Tetragonal CaCrRh2 from first principles

This crystal was modelled from MgCrRh2 (P4/mmm) by replacing Mg by Ca.

Method
Structure relaxed by r2SCAN in our DFT code. Relaxed separately: PBEsol (our DFT code), the machine-learned potential PET-OMat-S and r2SCAN-L (VASP).

Computing times, on virtual CPUs of a shared AMD EPYC server
Method | k-points | One run
r2SCAN (our DFT code) | 13×13×6 | 95 s on 1 CPU
PBEsol (our DFT code) | 13×13×6 | 45 s on 1 CPU
r2SCAN+SOC (VASP) | 13×13×6 | not given
r2SCAN-L (VASP) | 13×13×6 | not given
PET-OMat-S | n/a | under 1 s on 1 CPU
PBEsol+DMFT (w2dynamics) | 20×20×8 | not given
One run is the wall time to compute the 4-atom cell from scratch, at fixed geometry with those k-points, plus any analysis of its bands, orbitals and charges, which differs between methods. DMFT's k-points and times are for primitive cells, which can have fewer atoms, and one run covers its bands and all the iterations of its loop.

r2SCAN tends to overstate a metal's moments. r2SCAN-L is an orbital-free form of r2SCAN, which takes the density's Laplacian in place of the kinetic energy density. The density of states is a broadened average over interpolated bands, and can be 20% or more from the value at the Fermi level itself. Bulk CaCrRh2 was computed with parallel spins. At its relaxed geometry under PBEsol, the lower of two antiparallel starts ends within 15 meV per magnetic atom, so the true order is left open. That test may not hold for r2SCAN, which finds much larger moments.

Structure
{"space_group": "P4/mmm (No. 123)", "abc_angstrom": [3.024, 3.024, 7.192], "angles": [90, 90, 90], "sites": [["Ca", "1a", 0, 0, 0], ["Cr", "1b", 0, 0, 0.5], ["Rh", "2h", 0.5, 0.5, 0.2974]]}

Properties
Property | r2SCAN | PBEsol | PET-OMat-S | r2SCAN-L
Formation energy (eV/atom) | −0.142 | −0.055 | −0.101 | −0.147
Spin moment per atom (μB) | 0.68 | 0.50 | n/a | 0.59
Volume per atom (Å³) | 16.44 | 15.82 | 16.45 | 16.59
Bulk modulus (GPa) | 115 | 129 | 115 | n/a
Density of states at E_F (states/eV per atom) | 0.69 | 0.80 | n/a | 0.77
Shear modulus (GPa) | 47 | 54 | 44 | n/a

It has no band gap in r2SCAN, and the states at the Fermi level are mainly Cr d and Rh d. LDA in the program VASP has no result, as it relaxes the parent to another structure. Dynamical mean-field theory (PBEsol+DMFT in w2dynamics; U = 4.5 eV and J = 0.7 eV on Cr d; U = 4.5 eV and J = 0.67 eV on Rh d) describes the paramagnet at 600 K. Such results depend on U and J. The paramagnet is a bad metal, in which d electrons of Cr scatter too strongly to form quasiparticles, so it has no mass enhancement. It has unscreened d moments of up to 2.8 μB.

Stability
At 0 K, PBEsol finds no imaginary vibration at the zone centre.